Crystal record: AlLaSn (P4/nmm)

AlLaSn was derived from MgLaSn (P4/nmm) by replacing Mg by Al.

How was it computed?
The geometry is from r2SCAN (our DFT code, 500 eV cutoff) under symmetry constraints. Values from PBEsol (our DFT code) follow a separate relaxation.

Computing times, on virtual CPUs of a shared AMD EPYC server
Method | k-points | One run
r2SCAN (our DFT code) | 8×8×5 | 40 s on 1 CPU
PBEsol (our DFT code) | 8×8×5 | 19 s on 1 CPU
rSCAN (VASP) | 8×8×5 | not given
HSE06 (our DFT code) | 7×7×4 | 44 s on 4 CPUs
HISS+SOC (our DFT code) | 7×7×4 | 2.6 min on 12 CPUs
One run is the wall time to compute the 6-atom cell from scratch, at fixed geometry with those k-points, plus any analysis of its bands, orbitals and charges, which differs between methods.

A machine-learned potential finds that this structure, once disturbed, distorts and gains at least 21 meV per atom. The plasma energy is the unscreened one, from the bands' slopes on the Fermi surface, which was sampled on a fine grid of its own, and not on the k-mesh. It is not the plasmon's energy, which is shifted by transitions between bands. Among metals that have been measured, Drude fits to optical data mostly come within 10% of such values for simple and noble metals. They are up to about 40% lower for transition metals and their compounds, and lower still for strongly correlated ones. The mean over directions is a root mean square, and can be far from the value in any one direction: here the values in the basal plane and along c differ by a factor of up to 1.6. The product ρλ of resistivity and mean free path follows from the Fermi surface alone, which was sampled on a fine grid of its own, and not on the k-mesh. It assumes one mean free path λ for all electrons, and gives neither ρ nor λ by itself. The smaller it is, the less resistivity a thin film's or wire's surfaces add. As a guide to real films it is rough: among metals that have been measured, fits to resistivity against thickness match it for some, and are larger for most, at times tenfold. The mean over directions is a harmonic one, and can be far from the value in any one direction: here the values in the basal plane and along c differ by a factor of up to 2.0.

Where are the atoms?
The crystal is tetragonal (P4/nmm). Its primitive cell in POSCAR format:
AlLaSn
1.0
4.6913 0 0
0 4.6913 0
0 0 7.3156
Al Sn La
2 2 2
Direct
0 0 0
0.5 0.5 0
0.5 0 0.7712
0 0.5 0.2288
0.5 0 0.319
0 0.5 0.681

What does the calculation predict?
Property | Method and value
Formation energy (eV/atom) | r2SCAN gives −0.485, PBEsol gives −0.479
Volume per atom (Å³) | r2SCAN gives 26.83, PBEsol gives 25.94
Drude plasma energy (mean over directions), in eV | r2SCAN gives 3.25, PBEsol gives 3.32
Resistivity times mean free path, ρλ (mean over directions), in 10⁻¹⁶ Ω m² | r2SCAN gives 21.8, PBEsol gives 19.8

It has no band gap in r2SCAN. It has none in HSE06 or HISS+SOC either. In VASP, PBEsol gives a Drude plasma energy (mean over directions) of 3.22 eV (while in our DFT code it gives 3.32 eV). r2SCAN-L in the program VASP has no result, as it failed a test of convergence.

What is known of its stability?
At 0 K, PBEsol finds no imaginary vibration at the zone centre, though the machine-learned potential MACE-MPA-0 finds it unstable, with imaginary vibration in a supercell of 48 atoms (down to 60i cm⁻¹).